Relaxed structures: Sr2CuSi

In Sr2CuSi, one Sr atom in 26 (site 2 of 2) was replaced by Na, K or Ca. All runs used one cell of 52 atoms, in which the atoms and the lattice relaxed.

Sr2CuSi (R3m), relaxed in r2SCAN:
{"group": "R3m", "cell": {"a": 4.214, "c": 24.656}, "sites": [["Cu", "3a", 0, 0, 0.5829], ["Si", "3a", 0, 0, 0.2493], ["Sr", "3a", 0, 0, 0.0016], ["Sr", "3a", 0, 0, 0.8307]]}

Sr2CuSi (R3m), relaxed in PBEsol:
{"group": "R3m", "cell": {"a": 4.162, "c": 24.28}, "sites": [["Cu", "3a", 0, 0, 0.4171], ["Si", "3a", 0, 0, 0.7507], ["Sr", "3a", 0, 0, 0.1701], ["Sr", "3a", 0, 0, 0.9976]]}

Sr2CuSi (R3m), relaxed in HISS:
{"group": "R3m", "cell": {"a": 4.327, "c": 24.531}, "sites": [["Cu", "3a", 0, 0, 0.4172], ["Si", "3a", 0, 0, 0.7507], ["Sr", "3a", 0, 0, 0.0034], ["Sr", "3a", 0, 0, 0.1643]]}

Sr2CuSi (R3m), relaxed in HSE06:
{"group": "R3m", "cell": {"a": 4.314, "c": 24.448}, "sites": [["Cu", "3a", 0, 0, 0.4172], ["Si", "3a", 0, 0, 0.7507], ["Sr", "3a", 0, 0, 0.0018], ["Sr", "3a", 0, 0, 0.1659]]}

Na substituting for Sr (site 2 of 2) in Sr2CuSi (R3m), 1 in 26, relaxed in r2SCAN:
{"group": "R3", "cell": {"a": 15.168, "c": 24.591}, "sites": [["Cu", "3a", 0, 0, 0.4167], ["Cu", "9b", 0.0257, 0.4359, 0.0841], ["Cu", "9b", 0.0514, 0.8717, 0.7511], ["Cu", "9b", 0.1024, 0.7442, 0.0839], ["Cu", "9b", 0.1782, 0.051, 0.0835], ["Na", "3a", 0, 0, 0.1635], ["Si", "3a", 0, 0, 0.7512], ["Si", "9b", 0.0259, 0.4361, 0.4178], ["Si", "9b", 0.0509, 0.8727, 0.0834], ["Si", "9b", 0.1021, 0.7431, 0.418], ["Si", "9b", 0.1796, 0.0513, 0.4169], ["Sr", "3a", 0, 0, 0.9982], ["Sr", "9b", 0.027, 0.4359, 0.6652], ["Sr", "9b", 0.0286, 0.4382, 0.8358], ["Sr", "9b", 0.0513, 0.8706, 0.3316], ["Sr", "9b", 0.0513, 0.8718, 0.5029], ["Sr", "9b", 0.1028, 0.7438, 0.6651], ["Sr", "9b", 0.1054, 0.7429, 0.8361], ["Sr", "9b", 0.1794, 0.0513, 0.6653], ["Sr", "9b", 0.1797, 0.0517, 0.8365]]}

Na substituting for Sr (site 2 of 2) in Sr2CuSi (R3m), 1 in 26, relaxed in PBEsol:
{"group": "R3", "cell": {"a": 14.993, "c": 24.277}, "sites": [["Cu", "3a", 0, 0, 0.583], ["Cu", "9b", 0.0249, 0.5892, 0.2493], ["Cu", "9b", 0.0511, 0.1785, 0.9165], ["Cu", "9b", 0.1025, 0.3589, 0.2492], ["Cu", "9b", 0.1796, 0.1283, 0.2491], ["Na", "3a", 0, 0, 0.8343], ["Si", "3a", 0, 0, 0.249], ["Si", "9b", 0.0257, 0.59, 0.9155], ["Si", "9b", 0.0514, 0.1797, 0.5829], ["Si", "9b", 0.1029, 0.3593, 0.9157], ["Si", "9b", 0.1782, 0.1273, 0.9165], ["Sr", "3a", 0, 0, 0.0022], ["Sr", "9b", 0.0256, 0.5898, 0.669], ["Sr", "9b", 0.0282, 0.5902, 0.4969], ["Sr", "9b", 0.0514, 0.1797, 0.3354], ["Sr", "9b", 0.0516, 0.1796, 0.163], ["Sr", "9b", 0.1025, 0.3602, 0.6687], ["Sr", "9b", 0.1043, 0.3615, 0.4972], ["Sr", "9b", 0.1795, 0.1282, 0.4966], ["Sr", "9b", 0.1801, 0.1289, 0.6685]]}

Na substituting for Sr (site 2 of 2) in Sr2CuSi (R3m), 1 in 26, relaxed in HSE06:
{"group": "R3", "cell": {"a": 15.523, "c": 24.474}, "sites": [["Cu", "3a", 0, 0, 0.4164], ["Cu", "9b", 0.0258, 0.4358, 0.0843], ["Cu", "9b", 0.0514, 0.8716, 0.7515], ["Cu", "9b", 0.1025, 0.7441, 0.0838], ["Cu", "9b", 0.1777, 0.0508, 0.0834], ["Na", "3a", 0, 0, 0.1596], ["Si", "3a", 0, 0, 0.7517], ["Si", "9b", 0.0258, 0.4361, 0.418], ["Si", "9b", 0.0509, 0.8727, 0.0826], ["Si", "9b", 0.1022, 0.7428, 0.4184], ["Si", "9b", 0.1796, 0.0512, 0.4166], ["Sr", "3a", 0, 0, 0.0022], ["Sr", "9b", 0.0269, 0.4354, 0.6687], ["Sr", "9b", 0.0279, 0.4379, 0.8319], ["Sr", "9b", 0.0512, 0.8719, 0.499], ["Sr", "9b", 0.0513, 0.8696, 0.3355], ["Sr", "9b", 0.1028, 0.7444, 0.6688], ["Sr", "9b", 0.1051, 0.7425, 0.8324], ["Sr", "9b", 0.1795, 0.0513, 0.6694], ["Sr", "9b", 0.1799, 0.0514, 0.8329]]}

K substituting for Sr (site 2 of 2) in Sr2CuSi (R3m), 1 in 26, relaxed in r2SCAN:
{"group": "R3", "cell": {"a": 15.198, "c": 24.754}, "sites": [["Cu", "3a", 0, 0, 0.4175], ["Cu", "9b", 0.0255, 0.4357, 0.0842], ["Cu", "9b", 0.0514, 0.8719, 0.7506], ["Cu", "9b", 0.1024, 0.7439, 0.0836], ["Cu", "9b", 0.1788, 0.0511, 0.0823], ["K", "3a", 0, 0, 0.1787], ["Si", "3a", 0, 0, 0.7508], ["Si", "9b", 0.026, 0.4361, 0.4171], ["Si", "9b", 0.0513, 0.8718, 0.082], ["Si", "9b", 0.1028, 0.7431, 0.4178], ["Si", "9b", 0.1795, 0.0513, 0.4177], ["Sr", "3a", 0, 0, 0.9985], ["Sr", "9b", 0.0256, 0.4352, 0.6649], ["Sr", "9b", 0.0268, 0.4369, 0.8347], ["Sr", "9b", 0.0514, 0.8699, 0.3338], ["Sr", "9b", 0.0516, 0.8716, 0.5025], ["Sr", "9b", 0.1025, 0.7439, 0.6648], ["Sr", "9b", 0.1038, 0.7433, 0.8347], ["Sr", "9b", 0.1793, 0.0511, 0.8357], ["Sr", "9b", 0.1794, 0.0511, 0.6655]]}

K substituting for Sr (site 2 of 2) in Sr2CuSi (R3m), 1 in 26, relaxed in PBEsol:
{"group": "R3", "cell": {"a": 15.022, "c": 24.366}, "sites": [["Cu", "3a", 0, 0, 0.5828], ["Cu", "9b", 0.0252, 0.5895, 0.2497], ["Cu", "9b", 0.0512, 0.179, 0.9176], ["Cu", "9b", 0.1025, 0.3589, 0.2493], ["Cu", "9b", 0.1794, 0.128, 0.2495], ["K", "3a", 0, 0, 0.8199], ["Si", "3a", 0, 0, 0.2493], ["Si", "9b", 0.0263, 0.5901, 0.9155], ["Si", "9b", 0.0512, 0.1795, 0.5825], ["Si", "9b", 0.1028, 0.3594, 0.9162], ["Si", "9b", 0.1793, 0.128, 0.9177], ["Sr", "3a", 0, 0, 0.0019], ["Sr", "9b", 0.0252, 0.5894, 0.6691], ["Sr", "9b", 0.0267, 0.5899, 0.498], ["Sr", "9b", 0.0512, 0.1794, 0.1636], ["Sr", "9b", 0.0513, 0.1794, 0.3354], ["Sr", "9b", 0.1019, 0.3589, 0.669], ["Sr", "9b", 0.1032, 0.3597, 0.498], ["Sr", "9b", 0.1796, 0.1284, 0.4967], ["Sr", "9b", 0.1815, 0.1302, 0.6671]]}

K substituting for Sr (site 2 of 2) in Sr2CuSi (R3m), 1 in 26, relaxed in HISS:
{"group": "R3", "cell": {"a": 15.614, "c": 24.644}, "sites": [["Cu", "3a", 0, 0, 0.5827], ["Cu", "9b", 0.0252, 0.5892, 0.2498], ["Cu", "9b", 0.051, 0.1783, 0.9176], ["Cu", "9b", 0.1024, 0.3589, 0.2491], ["Cu", "9b", 0.1794, 0.1282, 0.2494], ["K", "3a", 0, 0, 0.8236], ["Si", "3a", 0, 0, 0.2494], ["Si", "9b", 0.0265, 0.5903, 0.9153], ["Si", "9b", 0.0508, 0.1792, 0.5826], ["Si", "9b", 0.1029, 0.3597, 0.9161], ["Si", "9b", 0.1797, 0.1283, 0.9187], ["Sr", "3a", 0, 0, 0.9951], ["Sr", "9b", 0.0252, 0.5891, 0.6635], ["Sr", "9b", 0.0277, 0.5903, 0.5039], ["Sr", "9b", 0.051, 0.1794, 0.1694], ["Sr", "9b", 0.0515, 0.1796, 0.3296], ["Sr", "9b", 0.1015, 0.3588, 0.6635], ["Sr", "9b", 0.1036, 0.3603, 0.5039], ["Sr", "9b", 0.1797, 0.1287, 0.5023], ["Sr", "9b", 0.182, 0.1307, 0.6613]]}

K substituting for Sr (site 2 of 2) in Sr2CuSi (R3m), 1 in 26, relaxed in HSE06:
{"group": "R3", "cell": {"a": 15.559, "c": 24.6}, "sites": [["Cu", "3a", 0, 0, 0.4172], ["Cu", "9b", 0.0255, 0.4357, 0.0843], ["Cu", "9b", 0.0513, 0.8718, 0.7508], ["Cu", "9b", 0.1025, 0.7441, 0.0835], ["Cu", "9b", 0.1783, 0.051, 0.0823], ["K", "3a", 0, 0, 0.1771], ["Si", "3a", 0, 0, 0.7509], ["Si", "9b", 0.0262, 0.4362, 0.4173], ["Si", "9b", 0.0514, 0.8718, 0.0812], ["Si", "9b", 0.1028, 0.7429, 0.4181], ["Si", "9b", 0.1793, 0.051, 0.4174], ["Sr", "3a", 0, 0, 0.0029], ["Sr", "9b", 0.0254, 0.4348, 0.6685], ["Sr", "9b", 0.0267, 0.4369, 0.8307], ["Sr", "9b", 0.0513, 0.8716, 0.4989], ["Sr", "9b", 0.0514, 0.8692, 0.3375], ["Sr", "9b", 0.1027, 0.7443, 0.6685], ["Sr", "9b", 0.1039, 0.743, 0.8308], ["Sr", "9b", 0.1794, 0.051, 0.832], ["Sr", "9b", 0.1794, 0.0512, 0.6692]]}

Ca substituting for Sr (site 2 of 2) in Sr2CuSi (R3m), 1 in 26, relaxed in r2SCAN:
{"group": "R3", "cell": {"a": 15.172, "c": 24.595}, "sites": [["Ca", "3a", 0, 0, 0.8386], ["Cu", "3a", 0, 0, 0.5833], ["Cu", "9b", 0.0254, 0.5895, 0.2493], ["Cu", "9b", 0.0512, 0.1789, 0.9155], ["Cu", "9b", 0.1026, 0.359, 0.2495], ["Cu", "9b", 0.1796, 0.1283, 0.2493], ["Si", "3a", 0, 0, 0.2491], ["Si", "9b", 0.0253, 0.5898, 0.9158], ["Si", "9b", 0.0514, 0.1796, 0.583], ["Si", "9b", 0.1026, 0.3588, 0.9157], ["Si", "9b", 0.1786, 0.1276, 0.9153], ["Sr", "3a", 0, 0, 0.0022], ["Sr", "9b", 0.0258, 0.5899, 0.6682], ["Sr", "9b", 0.0268, 0.59, 0.4966], ["Sr", "9b", 0.0513, 0.1796, 0.335], ["Sr", "9b", 0.0515, 0.1797, 0.1636], ["Sr", "9b", 0.1029, 0.36, 0.6681], ["Sr", "9b", 0.1034, 0.3601, 0.4969], ["Sr", "9b", 0.1791, 0.1278, 0.6692], ["Sr", "9b", 0.1794, 0.1281, 0.4972]]}

Ca substituting for Sr (site 2 of 2) in Sr2CuSi (R3m), 1 in 26, relaxed in PBEsol:
{"group": "R3", "cell": {"a": 14.988, "c": 24.229}, "sites": [["Ca", "3a", 0, 0, 0.1626], ["Cu", "3a", 0, 0, 0.4168], ["Cu", "9b", 0.0256, 0.4359, 0.0837], ["Cu", "9b", 0.0513, 0.8716, 0.7506], ["Cu", "9b", 0.1026, 0.7439, 0.084], ["Cu", "9b", 0.179, 0.0512, 0.0847], ["Si", "3a", 0, 0, 0.7508], ["Si", "9b", 0.0254, 0.4359, 0.4176], ["Si", "9b", 0.0511, 0.8723, 0.085], ["Si", "9b", 0.1022, 0.7436, 0.4174], ["Si", "9b", 0.1795, 0.0513, 0.417], ["Sr", "3a", 0, 0, 0.9975], ["Sr", "9b", 0.0266, 0.4364, 0.8372], ["Sr", "9b", 0.0267, 0.4364, 0.6645], ["Sr", "9b", 0.0512, 0.8718, 0.5034], ["Sr", "9b", 0.0512, 0.8722, 0.33], ["Sr", "9b", 0.1027, 0.7433, 0.6644], ["Sr", "9b", 0.1033, 0.7434, 0.8374], ["Sr", "9b", 0.1796, 0.0515, 0.837], ["Sr", "9b", 0.1797, 0.0513, 0.6642]]}

Ca substituting for Sr (site 2 of 2) in Sr2CuSi (R3m), 1 in 26, relaxed in HSE06:
{"group": "R3", "cell": {"a": 15.512, "c": 24.418}, "sites": [["Ca", "3a", 0, 0, 0.8422], ["Cu", "3a", 0, 0, 0.5832], ["Cu", "9b", 0.0254, 0.5896, 0.2493], ["Cu", "9b", 0.0512, 0.1788, 0.9159], ["Cu", "9b", 0.1024, 0.359, 0.2493], ["Cu", "9b", 0.1796, 0.1283, 0.249], ["Si", "3a", 0, 0, 0.2488], ["Si", "9b", 0.0255, 0.5897, 0.9156], ["Si", "9b", 0.0515, 0.1797, 0.5831], ["Si", "9b", 0.1026, 0.3587, 0.9157], ["Si", "9b", 0.1783, 0.1275, 0.9157], ["Sr", "3a", 0, 0, 0], ["Sr", "9b", 0.0254, 0.5898, 0.665], ["Sr", "9b", 0.0267, 0.59, 0.5], ["Sr", "9b", 0.0513, 0.1796, 0.3315], ["Sr", "9b", 0.0513, 0.1797, 0.1666], ["Sr", "9b", 0.1028, 0.3599, 0.6649], ["Sr", "9b", 0.1034, 0.36, 0.5003], ["Sr", "9b", 0.1793, 0.128, 0.5005], ["Sr", "9b", 0.1794, 0.128, 0.6657]]}
